Relaxed structures: In2GaAlN4

Films of In2GaAlN4 with (11-20) faces were cut to different thicknesses. Each has the bulk's composition, and bare surfaces. The in-plane lattice was held at the bulk's, and all atoms relaxed.

The (11-20) surface of In2GaAlN4 (P3m1), 5.1 Å film, relaxed in PBE (VASP):
24
Lattice="11.0632 0 0 0 5.8321 0 0 0 16.3671" pbc="T T F"
N 7.47 1.042 6.345
N 1.86 1.042 6.379
In 2.825 5.03 6.525
In 8.407 5.003 6.524
N 4.909 4.842 6.554
N 10.48 4.888 6.658
Al 0.127 0.74 6.81
Ga 5.674 0.727 6.757
N 4.919 1.935 8.184
In 8.279 1.946 8.184
N 10.516 1.944 8.184
In 2.705 1.964 8.184
N 1.9 3.932 8.184
Ga 5.504 3.855 8.184
N 7.48 3.916 8.184
Al 11.052 3.866 8.184
Al 0.127 0.74 9.557
Ga 5.674 0.727 9.61
N 10.48 4.888 9.71
N 4.909 4.842 9.813
In 2.825 5.03 9.842
In 8.407 5.003 9.843
N 1.86 1.042 9.988
N 7.47 1.042 10.022

The (11-20) surface of In2GaAlN4 (P3m1), 6.7 Å film, relaxed in PBE (VASP):
32
Lattice="11.0632 0 0 0 5.8321 0 0 0 18.0507" pbc="T T F"
N 7.459 1.033 6.313
N 1.848 1.02 6.352
In 8.395 5.006 6.539
N 4.899 4.876 6.619
In 2.819 5.021 6.551
Ga 5.688 0.744 6.84
N 10.454 4.92 6.757
Al 0.147 0.739 6.913
In 8.324 1.94 8.078
In 2.742 1.956 8.071
Ga 5.535 3.847 8.131
N 4.935 1.937 8.187
N 10.536 1.948 8.2
Al 0.008 3.852 8.16
N 1.908 3.914 8.16
N 7.499 3.904 8.153
Al 0.008 0.935 9.891
Ga 5.535 0.931 9.92
N 1.908 0.998 9.89
N 7.499 0.988 9.898
N 4.935 4.853 9.864
N 10.536 4.864 9.851
In 2.742 4.872 9.98
In 8.324 4.856 9.972
Al 0.147 3.655 11.138
Ga 5.688 3.66 11.21
N 10.454 2.004 11.293
N 4.899 1.96 11.432
In 2.819 2.105 11.5
In 8.395 2.09 11.512
N 1.848 3.936 11.699
N 7.459 3.949 11.737

The (11-20) surface of In2GaAlN4 (P3m1), 8.4 Å film, relaxed in PBE (VASP):
40
Lattice="11.0632 0 0 0 5.8321 0 0 0 19.7342" pbc="T T F"
N 1.832 1.029 6.342
N 7.454 1.04 6.288
In 2.814 5.031 6.509
In 8.395 5.012 6.499
N 4.89 4.877 6.633
Ga 5.692 0.738 6.838
N 10.444 4.924 6.795
Al 0.144 0.74 6.941
In 2.742 1.949 8.069
In 8.319 1.938 8.067
N 1.91 3.904 8.111
N 7.496 3.898 8.104
N 4.94 1.94 8.211
Al 0.012 3.864 8.219
Ga 5.534 3.863 8.177
N 10.534 1.953 8.252
Ga 5.559 0.941 9.867
Al 0.027 0.951 9.867
N 1.926 1.001 9.867
N 7.529 0.993 9.867
N 4.964 4.83 9.867
In 8.352 4.84 9.867
N 10.572 4.836 9.867
In 2.758 4.854 9.867
N 4.94 1.94 11.523
N 10.534 1.953 11.482
Al 0.012 3.864 11.515
N 1.91 3.904 11.623
Ga 5.534 3.863 11.557
N 7.496 3.898 11.63
In 2.742 1.949 11.666
In 8.319 1.938 11.667
Al 0.144 0.74 12.793
Ga 5.692 0.738 12.896
N 10.444 4.924 12.94
N 4.89 4.877 13.101
In 2.814 5.031 13.226
In 8.395 5.012 13.235
N 1.832 1.029 13.393
N 7.454 1.04 13.446
